Computed properties of Ir2NiSi6 (P-3m1)

This crystal was modelled from Co2NiSi6 (P-3m1; itself made from CoSi2 by substitution) by replacing Co by Ir.

PBE: plane-wave DFT (GPAW), gave the structure
PET-OMat-S: machine-learned potential, relaxed for itself
LDA: plane-wave DFT (VASP), relaxed for itself

Computing times, on virtual CPUs of a shared server
Method | k-points | One run
PBE (GPAW) | 10×10×4 | 3.2 min on 2 CPUs
LDA (VASP) | 10×10×4 | not given
LAK (VASP) | 10×10×4 | not given
PET-OMat-S | n/a | under 1 s on 1 CPU
One run is the wall time to compute the 9-atom cell from scratch, at fixed geometry with those k-points, plus any analysis of its bands, orbitals and charges, which differs between methods.

The density of states is a broadened average over interpolated bands, and can be 20% or more from the value at the Fermi level itself. The properties listed below are for a state with no moment on Ni.

The crystal is trigonal (P-3m1). Its primitive cell in extended XYZ format, in Å:
9
Lattice="3.9871 0 0 -1.9936 3.453 0 0 0 9.7863" pbc="T T T"
Si 0 2.302 9.051
Si 0 0 7.42
Si 0 0 2.366
Si 1.994 1.151 0.736
Si 1.994 1.151 5.685
Si 0 2.302 4.101
Ir 0 2.302 6.593
Ir 1.994 1.151 3.194
Ni 0 0 0

Property | Method and value
Formation energy (eV/atom) | PBE gives −0.440, PET-OMat-S gives −0.444, LDA gives −0.525
Volume per atom (Å³) | PBE gives 14.97, PET-OMat-S gives 14.90, LDA gives 14.41
Bulk modulus (GPa) | PET-OMat-S gives 165
Density of states at E_F (states/eV per atom) | PBE gives 0.25, LDA gives 0.24

It has no band gap in PBE.

At 0 K, PET-OMat-S finds no imaginary vibration in a supercell of 36 atoms.